Relaxed structures: Zr4SiC2

In Zr4SiC2, one C atom in 8 was replaced by B, P or Cl. All runs used one cell of 28 atoms, in which the atoms and the lattice relaxed.

B substituting for C in Zr4SiC2 (Cmcm), 1 in 8, relaxed in r2SCAN:
28
Lattice="-1.7293 5.637 -0.0005 6.9167 -0.0002 -0.0004 -3.4577 0.0013 -11.73" pbc="T T T"
B -3.456 4.128 -11.021
C -0.001 4.1 -11.018
Zr -1.695 2.624 -10.452
Zr 1.697 2.639 -10.451
Si 0.012 1.217 -8.776
Si 3.446 1.243 -8.79
Zr 0.006 4.832 -8.798
Zr -3.465 4.856 -8.736
Zr -1.726 2.649 -7.133
Zr 1.726 2.656 -7.126
C -0.001 4.099 -6.577
C 3.46 4.091 -6.561
Zr -1.728 5.635 -5.866
Zr 1.727 5.631 -5.859
C -1.728 1.541 -5.148
C 1.727 1.536 -5.142
Zr -0.001 2.983 -4.585
Zr 3.459 2.974 -4.582
Si 1.734 4.419 -2.953
Zr 1.734 0.797 -2.938
Zr 5.183 0.801 -2.942
Si -1.734 4.423 -2.936
Zr 0.004 2.958 -1.316
Zr 3.456 2.99 -1.284
C 1.736 1.542 -0.731
C 5.182 1.537 -0.732
Zr 3.491 0.016 -0.022
Zr 6.885 0.017 -0.024

B substituting for C in Zr4SiC2 (Cmcm), 1 in 8, relaxed in PBEsol (doubtful: it relaxed to a cell whose proportions differ from the given one's by over 8%):
28
Lattice="-1.7073 5.5995 -0.0031 6.8282 -0.0003 -0.0003 -3.4136 0.0068 -11.6288" pbc="T T T"
B -3.411 4.107 -10.923
C -0.001 4.081 -10.923
Zr -1.671 2.608 -10.363
Zr 1.673 2.622 -10.363
Si 0.013 1.215 -8.702
Si 3.401 1.24 -8.721
Zr -3.421 4.823 -8.66
Zr 0.005 4.798 -8.726
Zr -1.705 2.634 -7.073
Zr 1.705 2.64 -7.065
C -0.001 4.076 -6.527
C 3.416 4.069 -6.508
Zr -1.705 5.599 -5.816
Zr 1.704 5.597 -5.809
C -1.706 1.53 -5.103
C 1.705 1.525 -5.096
Zr -0.001 2.967 -4.548
Zr 3.415 2.957 -4.544
Zr 1.711 0.798 -2.913
Zr 5.117 0.803 -2.918
Si -1.712 4.393 -2.91
Si 1.712 4.389 -2.925
Zr 0.004 2.94 -1.307
Zr 3.411 2.973 -1.273
C 1.713 1.526 -0.726
C 5.116 1.527 -0.73
Zr 3.448 0.019 -0.025
Zr 6.796 0.021 -0.027

P substituting for C in Zr4SiC2 (Cmcm), 1 in 8, relaxed in r2SCAN:
28
Lattice="-1.7446 5.6521 0.0077 6.9823 0.0012 -0.0029 -3.4861 -0.0152 -11.7902" pbc="T T T"
C 0 4.078 -11.075
P -3.476 4.169 -11.026
Zr -1.637 2.53 -10.501
Zr 1.652 2.564 -10.5
Si 3.466 1.236 -8.8
Zr 0.011 4.833 -8.831
Si 0.028 1.192 -8.737
Zr -3.502 4.906 -8.64
Zr -1.744 2.652 -7.159
Zr 1.747 2.666 -7.151
C -0.001 4.112 -6.608
C 3.496 4.1 -6.552
Zr 0.015 -0.001 -5.886
Zr 3.479 -0.002 -5.875
C -1.742 1.548 -5.172
C 1.746 1.539 -5.162
Zr 0.002 2.988 -4.615
Zr 3.493 2.975 -4.6
Zr 1.75 0.785 -2.971
Zr 5.238 0.796 -2.989
Si -1.749 4.431 -2.958
Si 1.755 4.435 -2.982
Zr 0.012 2.92 -1.384
Zr 3.487 2.999 -1.312
C 1.755 1.557 -0.765
C 5.236 1.554 -0.765
Zr 3.606 0.042 -0.114
Zr 6.864 0.04 -0.093

P substituting for C in Zr4SiC2 (Cmcm), 1 in 8, relaxed in PBEsol (doubtful: it relaxed to a cell whose proportions differ from the given one's by over 8%):
28
Lattice="-1.7221 5.608 0.0017 6.8914 0.0009 -0.003 -3.4405 -0.0026 -11.7053" pbc="T T T"
C 0 4.063 -11
P -3.43 4.15 -10.947
Zr -1.616 2.523 -10.43
Zr 1.63 2.556 -10.431
Si 3.42 1.247 -8.751
Zr 0.014 4.794 -8.775
Si 0.029 1.195 -8.676
Zr -3.46 4.866 -8.576
Zr -1.722 2.639 -7.109
Zr 1.725 2.651 -7.099
C 0 4.088 -6.568
C 3.45 4.074 -6.504
Zr 0.014 0.003 -5.841
Zr 3.435 0.001 -5.829
C -1.719 1.535 -5.136
C 1.723 1.528 -5.124
Zr 0.001 2.968 -4.587
Zr 3.448 2.952 -4.569
Zr 1.726 0.788 -2.951
Zr 5.171 0.8 -2.968
Si 1.733 4.398 -2.964
Si -1.726 4.393 -2.941
Zr 0.012 2.905 -1.376
Zr 3.441 2.981 -1.305
C 1.733 1.54 -0.764
C 5.167 1.547 -0.768
Zr 3.553 0.045 -0.113
Zr 6.783 0.047 -0.09

Cl substituting for C in Zr4SiC2 (Cmcm), 1 in 8, relaxed in r2SCAN:
28
Lattice="-1.7485 5.6244 0.0101 6.9949 0.0003 -0.0032 -3.4919 -0.0196 -11.7634" pbc="T T T"
Cl -3.483 4.148 -10.987
C -0.002 4.076 -11.04
Zr -1.617 2.502 -10.47
Zr 1.632 2.528 -10.466
Si 3.486 1.225 -8.801
Zr 0.013 4.818 -8.808
Si 0.014 1.174 -8.734
Zr -3.512 4.857 -8.61
Zr -1.746 2.633 -7.149
Zr 1.748 2.643 -7.144
C 0.001 4.09 -6.599
C 3.499 4.086 -6.546
Zr 0.013 -0.002 -5.877
Zr 3.487 -0.003 -5.867
C -1.745 1.541 -5.151
C 1.749 1.528 -5.147
Zr 0.004 2.973 -4.601
Zr 3.498 2.963 -4.595
Zr 1.749 0.782 -2.953
Zr 5.254 0.8 -2.98
Si 1.76 4.411 -2.969
Si -1.752 4.405 -2.947
Zr 0.013 2.899 -1.378
Zr 3.497 2.986 -1.307
C 5.25 1.55 -0.761
C 1.753 1.517 -0.741
Zr 3.642 0.058 -0.125
Zr 6.846 0.054 -0.098

Cl substituting for C in Zr4SiC2 (Cmcm), 1 in 8, relaxed in PBEsol (doubtful: it relaxed to a cell whose proportions differ from the given one's by over 8%):
28
Lattice="-1.7275 5.5722 0.0077 6.9103 0.0001 -0.0029 -3.4503 -0.0146 -11.6812" pbc="T T T"
C -0.001 4.042 -10.966
Cl -3.442 4.108 -10.911
Zr -1.607 2.494 -10.402
Zr 1.621 2.517 -10.402
Zr 0.012 4.766 -8.751
Si 0.016 1.178 -8.672
Si 3.442 1.225 -8.74
Zr -3.469 4.807 -8.56
Zr -1.728 2.615 -7.099
Zr 1.729 2.624 -7.093
C 0 4.058 -6.556
C 3.457 4.053 -6.499
Zr 0.011 0 -5.835
Zr 3.446 -0.001 -5.828
C -1.724 1.522 -5.117
C 1.726 1.513 -5.111
Zr 0.002 2.947 -4.571
Zr 3.456 2.934 -4.563
Zr 5.191 0.798 -2.956
Si 1.737 4.364 -2.95
Zr 1.726 0.783 -2.934
Si -1.731 4.356 -2.931
Zr 0.012 2.879 -1.361
Zr 3.453 2.956 -1.298
C 5.183 1.533 -0.759
C 1.734 1.502 -0.74
Zr 3.583 0.052 -0.113
Zr 6.78 0.052 -0.086
